Computed properties of ZnHg3S2Se2 (C2)

ZnHg3S2Se2 was built from Hg2SSe (I-42d) by replacing 25% of the Hg by Zn in an ordered pattern.

We optimised the atoms and lattice with plane-wave PBEsol in VASP, keeping the symmetry. We then ran the hybrid HSE06 (VASP) on the result. For comparison we relaxed it with the machine-learned potential MACE-MPA-0.

Computing times, on virtual CPUs of a shared Intel Xeon server
Method | k-points | One run
PBEsol (VASP) | 6×6×6 | not given
r2SCAN (GPAW) | 6×6×6 | 5.1 min on 8 CPUs
HSE06 (VASP) | 3×3×3 | not given
MACE-MPA-0 | n/a | under 1 s on 1 CPU
One run is the wall time to compute the 8-atom cell from scratch, at fixed geometry with those k-points, plus any analysis of its bands, orbitals and charges, which differs between methods.

Spin-orbit coupling is left out of the properties listed below, though the crystal holds Hg. The formation energy's elemental references include the S8 molecule.

Property | Method and value
Band gap (eV) | PBEsol gives 0.00, HSE06 gives 0.70
Formation energy (eV/atom) | PBEsol gives −0.316, MACE-MPA-0 gives −0.314
Volume per atom (Å³) | PBEsol gives 25.40, MACE-MPA-0 gives 27.00
Bulk modulus (GPa) | PBEsol gives 59, MACE-MPA-0 gives 47
Shear modulus (GPa) | PBEsol gives 18, MACE-MPA-0 gives 16
Debye temperature from elasticity (K) | PBEsol gives 180, MACE-MPA-0 gives 170

It has no band gap in PBEsol.

At 0 K, PBEsol finds no imaginary vibration at the zone centre. Its PBEsol energy of mixing from Hg2SSe and Zn2SSe in the I-42d structure is +7 meV/atom.

The crystal is monoclinic (C2). Its primitive cell in POSCAR format:
ZnHg3S2Se2
1.0
-2.9205 2.9445 5.8567
2.9608 -2.9445 5.8768
2.9205 2.9445 -5.8567
S Se Zn Hg
2 2 1 3
Direct
0.2721 0.7427 0.5005
0.5078 0.5073 0.0295
0.7407 0.2747 0.501
0.9763 0.9753 0.966
0.6044 0.625 0.4794
0.3804 0.8619 0.9919
0.1383 0.125 0.5133
0.88 0.3881 0.0185

Zn has 2 S at 2.32 and 2 Se at 2.46 Å; Hg has 2 S at 2.55 to 2.56 and 2 Se at 2.64 to 2.66 Å.